Relaxed structures: K2Na2OI2

In K2Na2OI2, a fraction x of the I atoms was replaced by Cl. Every composition used one cell of 14 atoms with 4 of these sites, and the atoms and the lattice relaxed.

K4Na4O2I3Cl (Amm2), unstable to distortion according to a learned potential, relaxed in PBEsol (VASP) (doubtful: it relaxed to a cell whose proportions differ from the given one's by over 8%):
{"group": "Amm2", "cell": {"a": 7.387, "b": 7.374, "c": 15.084}, "sites": [["Cl", "2a", 0, 0, 0.6476], ["I", "2a", 0, 0, 0.3412], ["I", "2b", 0.5, 0, 0.1569], ["I", "2b", 0.5, 0, 0.8472], ["K", "8f", 0.243, 0.2437, 0.504], ["Na", "2a", 0, 0, 0.1424], ["Na", "2a", 0, 0, 0.8448], ["Na", "2b", 0.5, 0, 0.3573], ["Na", "2b", 0.5, 0, 0.6482], ["O", "2a", 0, 0, 0.9956], ["O", "2b", 0.5, 0, 0.5028]]}

K2Na2OICl (I4mm), relaxed in r2SCAN (our DFT code):
{"group": "I4mm", "cell": {"a": 5.216, "c": 14.681}, "sites": [["Cl", "2a", 0, 0, 0.6505], ["I", "2a", 0, 0, 0.3447], ["K", "4b", 0, 0.5, 0.0085], ["Na", "2a", 0, 0, 0.1455], ["Na", "2a", 0, 0, 0.8449], ["O", "2a", 0, 0, 0.9974]]}

K2Na2OICl (started in I4mm), relaxed in PBEsol (VASP) (doubtful: it relaxed to a cell whose proportions differ from the given one's by over 8%):
{"group": "Fmm2", "cell": {"a": 7.347, "b": 7.348, "c": 14.624}, "sites": [["Cl", "4a", 0, 0, 0.6502], ["I", "4a", 0, 0, 0.3458], ["K", "8b", 0.25, 0.25, 0.0081], ["Na", "4a", 0, 0, 0.1465], ["Na", "4a", 0, 0, 0.8439], ["O", "4a", 0, 0, 0.9974]]}

K4Na4O2ICl3 (Amm2), unstable to distortion according to a learned potential, relaxed in PBEsol (VASP) (doubtful: it relaxed to a cell whose proportions differ from the given one's by over 8%):
{"group": "Amm2", "cell": {"a": 7.343, "b": 7.315, "c": 14.157}, "sites": [["Cl", "2a", 0, 0, 0.6475], ["Cl", "2b", 0.5, 0, 0.1526], ["Cl", "2b", 0.5, 0, 0.8507], ["I", "2a", 0, 0, 0.3471], ["K", "8f", 0.2579, 0.2433, 0.0042], ["Na", "2a", 0, 0, 0.1452], ["Na", "2a", 0, 0, 0.8381], ["Na", "2b", 0.5, 0, 0.345], ["Na", "2b", 0.5, 0, 0.6606], ["O", "2a", 0, 0, 0.9934], ["O", "2b", 0.5, 0, 0.503]]}

K2Na2OCl2 (I4/mmm), relaxed in r2SCAN (our DFT code):
{"group": "I4/mmm", "cell": {"a": 5.17, "c": 13.761}, "sites": [["Cl", "4e", 0, 0, 0.3503], ["K", "4c", 0, 0.5, 0], ["Na", "4e", 0, 0, 0.1589], ["O", "2a", 0, 0, 0]]}

K2Na2OCl2 (I4/mmm), relaxed in PBEsol (VASP) (doubtful: it relaxed to a cell whose proportions differ from the given one's by over 8%):
{"group": "I4/mmm", "cell": {"a": 5.157, "c": 13.725}, "sites": [["Cl", "4e", 0, 0, 0.3512], ["K", "4c", 0, 0.5, 0], ["Na", "4e", 0, 0, 0.1597], ["O", "2a", 0, 0, 0]]}
